Relaxed structures: NaF

In NaF, a fraction x of the Na atoms was replaced by K. Every composition used one cell of 8 atoms with 4 of these sites, and the atoms and the lattice relaxed.

NaF (Fm-3m), relaxed in optB88-vdW (SIESTA):
{"group": "Fm-3m", "cell": {"a": 4.664}, "sites": [["F", "4b", 0, 0, 0.5], ["Na", "4a", 0, 0, 0]]}

KNa3F4 (Pm-3m), relaxed in PBEsol (VASP):
{"group": "Pm-3m", "cell": {"a": 4.874}, "sites": [["F", "1b", 0.5, 0.5, 0.5], ["F", "3d", 0, 0, 0.5], ["K", "1a", 0, 0, 0], ["Na", "3c", 0, 0.5, 0.5]]}

KNa3F4 (Pm-3m), relaxed in optB88-vdW (SIESTA):
{"group": "Pm-3m", "cell": {"a": 4.907}, "sites": [["F", "1b", 0.5, 0.5, 0.5], ["F", "3d", 0, 0, 0.5], ["K", "1a", 0, 0, 0], ["Na", "3c", 0, 0.5, 0.5]]}

KNaF2 (P4/mmm), relaxed in PBEsol (VASP):
{"group": "P4/mmm", "cell": {"a": 3.574, "c": 5.047}, "sites": [["F", "1b", 0, 0, 0.5], ["F", "1c", 0.5, 0.5, 0], ["K", "1a", 0, 0, 0], ["Na", "1d", 0.5, 0.5, 0.5]]}

KNaF2 (P4/mmm), relaxed in optB88-vdW (SIESTA):
{"group": "P4/mmm", "cell": {"a": 3.597, "c": 5.083}, "sites": [["F", "1b", 0, 0, 0.5], ["F", "1c", 0.5, 0.5, 0], ["K", "1a", 0, 0, 0], ["Na", "1d", 0.5, 0.5, 0.5]]}

K3NaF4 (Pm-3m), unstable to distortion according to a learned potential, relaxed in PBEsol (VASP):
{"group": "Pm-3m", "cell": {"a": 5.192}, "sites": [["F", "1a", 0, 0, 0], ["F", "3c", 0, 0.5, 0.5], ["K", "3d", 0, 0, 0.5], ["Na", "1b", 0.5, 0.5, 0.5]]}

K3NaF4 (Pm-3m), unstable to distortion according to a learned potential, relaxed in optB88-vdW (SIESTA):
{"group": "Pm-3m", "cell": {"a": 5.225}, "sites": [["F", "1a", 0, 0, 0], ["F", "3c", 0, 0.5, 0.5], ["K", "3d", 0, 0, 0.5], ["Na", "1b", 0.5, 0.5, 0.5]]}

KF (Fm-3m), relaxed in optB88-vdW (SIESTA):
{"group": "Fm-3m", "cell": {"a": 5.335}, "sites": [["F", "4b", 0, 0, 0.5], ["K", "4a", 0, 0, 0]]}
